Computed properties of Co5N8 (F-43m)

This crystal was derived from Co5O8 (I-4m2) by replacing O by N.

Method
GPAW relaxed the cell in PBEsol, with GPAW's PBE PAW data sets, plane waves to 850 eV, Gaussian smearing of 0.1 eV. That geometry also served for r2SCAN (VASP).

Computing times, on virtual CPUs of a shared server
Method | k-points | Work | Runs | Total CPU time
r2SCAN (VASP) | 7×7×7 | 2 cells of 13 atoms, fixed geometry | 6 | 6.4 h
This crystal was computed as one of a series. A total includes any relaxation, mostly from another method's geometry, and further runs for band edges, spin states, other properties or references, whose cells and meshes can differ.

The density of states is a broadened average over interpolated bands, and can be 20% or more from the value at the Fermi level itself. The spins were started parallel, and another order may lie lower.

Structure
The crystal is cubic (F-43m). Its primitive cell in extended XYZ format, in Å:
13
Lattice="-2.7942 2.7942 3.9515 2.7942 2.7942 3.9515 0 5.5883 0" pbc="T T T"
N 0 1.386 0.98
N 0 4.202 0.98
N 1.408 2.794 2.971
N -1.408 2.794 2.971
N 1.653 5.588 2.782
N -1.653 5.588 2.782
N 0 3.935 5.121
N 0 7.242 5.121
Co 0 9.847 6.963
Co 0 6.918 6.963
Co 0 2.794 1.976
Co 1.464 8.382 4.892
Co -1.464 8.382 4.892

Properties
Property | PBEsol | r2SCAN
Formation energy (eV/atom) | 0.602 | n/a
Spin moment per atom (μB) | 0.09 | 0.17
Volume per atom (Å³) | 9.49 | n/a
Density of states within 0.4 eV of E_F (states/eV per atom) | 0.63 | 0.52

It has no band gap in PBEsol, and the states at the Fermi level are mainly Co d. In VASP, PBEsol gives a formation energy of 0.536 eV/atom.

Stability
In PBEsol it is unstable against its elements.